Sr3Ir2S7 (C2/m)

The starting structure is that of Sr3Ir2O7 (C2/m), with O replaced by S.

How was it computed?
The geometry is from PBEsol (420 eV cutoff) under symmetry constraints. Values from the machine-learned potential PET-OMat-S follow a separate relaxation.

Computing times, on virtual CPUs of a shared Intel Xeon (Granite Rapids) server
Method | k-points | One run
PBEsol | 7×7×3 | 45 s on 1 CPU
r2SCAN | 7×7×3 | 3.6 min on 2 CPUs
PET-OMat-S | n/a | under 1 s on 1 CPU
One run is the wall time to compute the 12-atom cell from scratch, at fixed geometry with those k-points, plus any analysis of its bands, orbitals and charges, which differs between methods.

A machine-learned potential finds that this structure, once disturbed, distorts and gains at least 104 meV per atom. The density of states is a broadened average over interpolated bands, and can be 20% or more from the value at the Fermi level itself. The formation energy's elemental references include the S8 molecule.

What does the calculation predict?
Property | Method and value
Formation energy (eV/atom) | PBEsol gives −1.053, PET-OMat-S gives −0.960
Volume per atom (Å³) | PBEsol gives 20.85, PET-OMat-S gives 22.12
Bulk modulus (GPa) | PET-OMat-S gives 62
Density of states within 0.4 eV of E_F (states/eV per atom) | PBEsol gives 0.49

It has no band gap in PBEsol, and the states at the Fermi level are mainly S p and Ir d.

What is known of its stability?
At 0 K, PET-OMat-S finds it unstable, with imaginary vibration at the zone centre (down to 147i cm⁻¹).

Where are the atoms?
The crystal is monoclinic (C2/m). Its primitive cell in POSCAR format:
Sr3Ir2S7
1.0
3.153 -3.184 -0.0389
3.153 3.184 -0.0389
-3.1604 0 12.4982
S Sr Ir
7 3 2
Direct
0.8003 0.8003 0.5926
0.1997 0.1997 0.4074
0 0 0
0.4175 0.889 0.826
0.889 0.4175 0.826
0.5825 0.111 0.174
0.111 0.5825 0.174
0.5 0.5 0
0.3216 0.3216 0.6465
0.6784 0.6784 0.3535
0.8972 0.8972 0.7762
0.1028 0.1028 0.2238